Magnetic moments of Cs6Ni2O5 (C2/m)

The starting structure is that of Cs6Fe2O5 (C2/m), with Fe replaced by Ni.

VASP relaxed the atoms and the lattice in PBE+U, with PBE PAW potentials (O, Ni_pv, Cs_sv), a 520 eV cutoff, Gaussian smearing of 0.05 eV, U = 6.2 eV on Ni d and 4×4×3 k-points along the computed cell's own vectors. r2SCAN was run once at that geometry, with no U, from the same starting spins. The spins are collinear and spin–orbit coupling is left out, so no moment has an orbital part. An atom's moment is the part within a sphere round it, so the atoms' moments needn't add up to the cell's. In a test, such moments on V to Ni lay typically 0.2 to 0.4 μB from measured ordered moments. In a test, a search of spin orders like the one below ended with antiparallel spins for three in four known antiferromagnets, and with parallel ones for seven in eight ferromagnets.

Computing times, on virtual CPUs of a shared Intel Xeon server
Method | k-points | Work | Runs | Total CPU time
PBE+U (VASP) | 4×4×3 | 1 cell of 13 atoms, relaxed | 12 | 8.2 h
r2SCAN (VASP) | 4×4×3 | 1 cell of 13 atoms, fixed geometry | 1 | 1.9 h
A total includes any relaxation, mostly from another method's geometry, and further runs for band edges, spin states, other properties or references, whose cells and meshes can differ.

The PBE+U formation energy is against the pure elements, each relaxed by the same method but with no U on Ni. It includes the fitted corrections of Wang et al. (2021) that the Materials Project uses: −0.687 eV for each O and −2.541 eV for each Ni. In a test on known compounds, such values lay typically 0.05 eV per atom from measured enthalpies, and over 0.18 in one case of ten. It doesn't show whether the crystal is stable against other compounds.

The crystal is monoclinic (C2/m). Its 13-atom cell in fractional coordinates:
a, b, c = 7.246, 7.246, 7.355 Å; α, β, γ = 93.21°, 93.21°, 117.81°
O 0 0 0.5
O 0.4248 0.1681 0.7753
O 0.8319 0.5752 0.2247
O 0.5752 0.8319 0.2247
O 0.1681 0.4248 0.7753
Ni 0.8047 0.8047 0.3162
Ni 0.1953 0.1953 0.6838
Cs 0.6415 0.6415 0.8082
Cs 0.3585 0.3585 0.1918
Cs 0.761 0.239 0.5
Cs 0.239 0.761 0.5
Cs 0.2122 0.7878 0
Cs 0.7878 0.2122 0

Spin moments in μB, in the same order of atoms:
PBE+U: 0.00 −0.11 0.11 0.11 −0.11 1.60 −1.60 0.00 0.00 0.00 0.00 0.00 0.00
r2SCAN: 0.00 −0.17 0.17 0.17 −0.17 1.41 −1.41 0.00 0.00 0.00 0.00 0.00 0.00

Property | Method and value
Net spin moment of the 13-atom cell | PBE+U gives 0.00 μB, r2SCAN gives 0.00 μB
Formation energy | PBE+U gives −1.214 eV/atom
Volume | PBE+U gives 26.12 Å³ per atom

In PBE+U the state given has antiparallel spins that cancel, and a gap at the computed k-points. Its spins started with sizes of 3 μB on Ni. The crystal was first relaxed from a start with parallel spins, and two other patterns of signs were then tried at that geometry. The lower lay 48 meV per atom of Ni below the first state, so it was relaxed in its turn and is the one given. The first had parallel spins, with a net moment of 4.00 μB for this cell. An order that wasn't tried may lie lower. The relaxation kept the symmetry of the atoms and their starting spins. Any distortions of under 0.02 Å were then averaged out.